Relaxed structures: CdZn2Se3

One point defect at a time was put into a sheet of CdZn2Se3: Zn vacancy; Cd vacancy; Zn-on-Cd antisite. The perfect cell has 36 atoms. Its lattice was held, and the atoms relaxed.

A sheet of CdZn2Se3, relaxed in r2SCAN:
36
Lattice="12.694 0 0 0 12.5673 0 0 0 16.173" pbc="T T F"
Se 7.122 1.047 6.494
Se 11.919 1.047 6.494
Se 7.122 5.236 6.494
Se 11.919 5.236 6.494
Se 7.122 9.425 6.494
Se 11.919 9.425 6.494
Se 3.173 1.047 6.864
Se 3.173 5.236 6.864
Se 3.173 9.425 6.864
Cd 9.52 1.047 7.674
Cd 9.52 5.236 7.674
Cd 9.52 9.425 7.674
Zn 7.371 3.142 7.939
Zn 11.67 3.142 7.939
Zn 7.371 7.331 7.939
Zn 11.67 7.331 7.939
Zn 7.371 11.52 7.939
Zn 11.67 11.52 7.939
Zn 1.024 1.047 8.234
Zn 5.323 1.047 8.234
Zn 1.024 5.236 8.234
Zn 5.323 5.236 8.234
Zn 1.024 9.425 8.234
Zn 5.323 9.425 8.234
Cd 3.173 3.142 8.499
Cd 3.173 7.331 8.499
Cd 3.173 11.52 8.499
Se 9.52 3.142 9.309
Se 9.52 7.331 9.309
Se 9.52 11.52 9.309
Se 0.775 3.142 9.679
Se 5.572 3.142 9.679
Se 0.775 7.331 9.679
Se 5.572 7.331 9.679
Se 0.775 11.52 9.679
Se 5.572 11.52 9.679

A sheet of CdZn2Se3, relaxed in PBEsol:
36
Lattice="12.4849 0 0 0 12.3889 0 0 0 16.173" pbc="T T F"
Se 6.998 1.032 6.47
Se 11.729 1.032 6.47
Se 6.998 5.162 6.47
Se 11.729 5.162 6.47
Se 6.998 9.292 6.47
Se 11.729 9.292 6.47
Se 3.121 1.032 6.84
Se 3.121 5.162 6.84
Se 3.121 9.292 6.84
Cd 9.364 1.032 7.68
Cd 9.364 5.162 7.68
Cd 9.364 9.292 7.68
Zn 7.247 3.097 7.933
Zn 11.48 3.097 7.933
Zn 7.247 7.227 7.933
Zn 11.48 7.227 7.933
Zn 7.247 11.357 7.933
Zn 11.48 11.357 7.933
Zn 1.005 1.032 8.24
Zn 5.238 1.032 8.24
Zn 1.005 5.162 8.24
Zn 5.238 5.162 8.24
Zn 1.005 9.292 8.24
Zn 5.238 9.292 8.24
Cd 3.121 3.097 8.493
Cd 3.121 7.227 8.493
Cd 3.121 11.357 8.493
Se 9.364 3.097 9.333
Se 9.364 7.227 9.333
Se 9.364 11.357 9.333
Se 0.756 3.097 9.703
Se 5.486 3.097 9.703
Se 0.756 7.227 9.703
Se 5.486 7.227 9.703
Se 0.756 11.357 9.703
Se 5.486 11.357 9.703

A neutral Zn vacancy in a sheet of CdZn2Se3, 36-atom cell, relaxed in r2SCAN:
35
Lattice="12.694 0 0 0 12.5673 0 0 0 16.173" pbc="T T F"
Se 11.897 0.813 6.349
Se 11.897 5.47 6.349
Se 7.155 9.425 6.547
Se 11.898 9.425 6.456
Se 7.215 1.095 6.614
Se 7.215 5.189 6.614
Se 3.188 1.136 6.848
Se 3.188 5.147 6.848
Se 3.171 9.425 6.83
Cd 9.536 9.425 7.725
Cd 9.795 1.283 7.794
Cd 9.795 5.001 7.794
Zn 11.685 7.364 7.89
Zn 11.685 11.487 7.89
Zn 7.426 7.277 7.985
Zn 7.426 11.574 7.985
Zn 0.832 1.244 8.076
Zn 7.354 3.142 8.081
Zn 0.832 5.039 8.076
Zn 1.022 9.425 8.214
Zn 5.306 9.425 8.215
Zn 5.322 1.075 8.25
Zn 5.322 5.208 8.25
Cd 3.125 7.267 8.405
Cd 3.125 11.584 8.405
Cd 3.129 3.142 8.632
Se 9.559 7.286 9.313
Se 9.559 11.565 9.313
Se 9.345 3.142 9.531
Se 0.708 3.142 9.606
Se 0.771 7.32 9.616
Se 5.528 7.327 9.646
Se 0.771 11.531 9.616
Se 5.528 11.523 9.646
Se 5.509 3.142 9.772

A neutral Zn vacancy in a sheet of CdZn2Se3, 36-atom cell, relaxed in PBEsol:
35
Lattice="12.4849 0 0 0 12.3889 0 0 0 16.173" pbc="T T F"
Se 11.708 0.814 6.344
Se 11.708 5.381 6.344
Se 11.7 9.292 6.44
Se 7.034 9.292 6.522
Se 7.085 1.074 6.58
Se 7.085 5.12 6.58
Se 3.139 1.121 6.828
Se 3.139 5.073 6.828
Se 3.12 9.292 6.799
Cd 9.377 9.292 7.745
Cd 9.607 1.249 7.774
Cd 9.607 4.945 7.774
Zn 11.488 7.255 7.895
Zn 11.488 11.329 7.895
Zn 7.297 7.18 7.978
Zn 7.297 11.403 7.978
Zn 0.826 1.202 8.106
Zn 7.24 3.097 8.061
Zn 0.826 4.992 8.106
Zn 1.004 9.292 8.209
Zn 5.22 9.292 8.22
Zn 5.237 1.06 8.262
Zn 5.237 5.135 8.262
Cd 3.082 7.17 8.395
Cd 3.082 11.414 8.395
Cd 3.076 3.097 8.617
Se 9.398 7.178 9.342
Se 9.398 11.405 9.342
Se 9.222 3.097 9.527
Se 0.68 3.097 9.629
Se 0.76 7.211 9.636
Se 0.76 11.372 9.636
Se 5.443 7.227 9.673
Se 5.443 11.357 9.673
Se 5.437 3.097 9.787

A neutral Cd vacancy in a sheet of CdZn2Se3, 36-atom cell, relaxed in r2SCAN (doubtful: the result may have an error that comes from the set-up or the analysis):
35
Lattice="12.694 0 0 0 12.5673 0 0 0 16.173" pbc="T T F"
Se 6.983 1.047 6.397
Se 12.058 1.047 6.397
Se 7.232 5.223 6.591
Se 11.809 5.223 6.591
Se 7.232 9.438 6.591
Se 11.809 9.438 6.591
Se 3.173 1.047 6.793
Se 3.173 5.209 6.848
Se 3.173 9.453 6.848
Zn 7.497 2.92 7.855
Zn 11.544 2.92 7.855
Zn 7.497 11.742 7.855
Zn 11.544 11.742 7.855
Cd 9.52 5.128 7.974
Zn 7.416 7.331 8.025
Zn 11.625 7.331 8.025
Cd 9.52 9.534 7.974
Zn 1.037 1.047 8.186
Zn 5.31 1.047 8.186
Zn 0.99 5.203 8.216
Zn 5.356 5.203 8.216
Zn 0.99 9.459 8.216
Zn 5.356 9.459 8.216
Cd 3.173 7.331 8.428
Cd 3.173 3.122 8.481
Cd 3.173 11.539 8.481
Se 9.52 2.76 9.224
Se 9.52 11.902 9.224
Se 9.52 7.331 9.486
Se 0.748 3.112 9.625
Se 5.599 3.112 9.625
Se 0.748 11.55 9.625
Se 5.599 11.55 9.625
Se 0.803 7.331 9.663
Se 5.544 7.331 9.663

A neutral Cd vacancy in a sheet of CdZn2Se3, 36-atom cell, relaxed in PBEsol (doubtful: the result may have an error that comes from the set-up or the analysis):
35
Lattice="12.4849 0 0 0 12.3889 0 0 0 16.173" pbc="T T F"
Se 6.807 1.032 6.37
Se 11.92 1.032 6.37
Se 7.114 5.152 6.575
Se 11.613 5.152 6.575
Se 7.114 9.301 6.575
Se 11.613 9.301 6.575
Se 3.121 1.032 6.78
Se 3.121 5.132 6.818
Se 3.121 9.321 6.818
Zn 7.346 2.886 7.834
Zn 11.381 2.886 7.834
Zn 7.346 11.567 7.834
Zn 11.381 11.567 7.834
Cd 9.364 5.038 7.992
Zn 7.297 7.227 8.035
Zn 11.43 7.227 8.035
Cd 9.364 9.416 7.992
Zn 1.027 1.032 8.223
Zn 5.216 1.032 8.223
Zn 0.979 5.137 8.22
Zn 5.263 5.137 8.22
Zn 0.979 9.317 8.22
Zn 5.263 9.317 8.22
Cd 3.121 7.227 8.414
Cd 3.121 3.082 8.481
Cd 3.121 11.372 8.481
Se 9.364 2.627 9.194
Se 9.364 11.827 9.194
Se 9.364 7.227 9.517
Se 0.729 3.076 9.655
Se 5.513 3.076 9.655
Se 0.792 7.227 9.691
Se 5.45 7.227 9.691
Se 0.729 11.377 9.655
Se 5.513 11.377 9.655

A neutral Zn-on-Cd antisite in a sheet of CdZn2Se3, 36-atom cell, relaxed in r2SCAN (doubtful: the result may have an error that comes from the set-up or the analysis):
36
Lattice="12.694 0 0 0 12.5673 0 0 0 16.173" pbc="T T F"
Se 7.341 1.047 6.533
Se 11.7 1.047 6.533
Se 7.157 5.234 6.525
Se 11.884 5.234 6.525
Se 7.157 9.428 6.525
Se 11.884 9.428 6.525
Se 3.173 1.047 6.754
Se 3.173 5.258 6.84
Se 3.173 9.404 6.84
Cd 9.52 5.203 7.773
Cd 9.52 9.459 7.773
Zn 9.52 1.047 7.856
Zn 7.407 3.125 7.954
Zn 11.634 3.125 7.954
Zn 7.385 7.331 7.966
Zn 11.656 7.331 7.966
Zn 7.407 11.537 7.954
Zn 11.634 11.537 7.954
Zn 0.985 1.047 8.125
Zn 5.362 1.047 8.125
Zn 1.026 5.235 8.221
Zn 5.321 5.235 8.221
Zn 1.026 9.427 8.221
Zn 5.321 9.427 8.221
Cd 3.173 3.12 8.406
Cd 3.173 11.542 8.406
Cd 3.173 7.331 8.505
Se 9.52 3.026 9.337
Se 9.52 11.636 9.337
Se 9.52 7.331 9.367
Se 0.795 3.114 9.627
Se 5.552 3.114 9.627
Se 0.795 11.547 9.627
Se 5.552 11.547 9.627
Se 0.78 7.331 9.681
Se 5.567 7.331 9.681

A neutral Zn-on-Cd antisite in a sheet of CdZn2Se3, 36-atom cell, relaxed in PBEsol (doubtful: the result may have an error that comes from the set-up or the analysis):
36
Lattice="12.4849 0 0 0 12.3889 0 0 0 16.173" pbc="T T F"
Se 7.213 1.032 6.507
Se 11.514 1.032 6.507
Se 7.032 5.16 6.501
Se 11.695 5.16 6.501
Se 7.032 9.294 6.501
Se 11.695 9.294 6.501
Se 3.121 1.032 6.735
Se 3.121 5.184 6.817
Se 3.121 9.269 6.817
Zn 9.364 1.032 7.844
Cd 9.364 5.13 7.777
Cd 9.364 9.323 7.777
Zn 7.281 3.081 7.948
Zn 11.447 3.081 7.948
Zn 7.281 11.373 7.948
Zn 11.447 11.373 7.948
Zn 7.26 7.227 7.96
Zn 11.467 7.227 7.96
Zn 0.97 1.032 8.133
Zn 5.272 1.032 8.133
Zn 1.007 5.161 8.23
Zn 5.235 5.161 8.23
Zn 1.007 9.293 8.23
Zn 5.235 9.293 8.23
Cd 3.121 3.077 8.404
Cd 3.121 11.377 8.404
Cd 3.121 7.227 8.498
Se 9.364 2.982 9.357
Se 9.364 7.227 9.389
Se 9.364 11.472 9.357
Se 0.777 3.07 9.653
Se 5.465 3.07 9.653
Se 0.762 7.227 9.705
Se 5.481 7.227 9.705
Se 0.777 11.384 9.653
Se 5.465 11.384 9.653
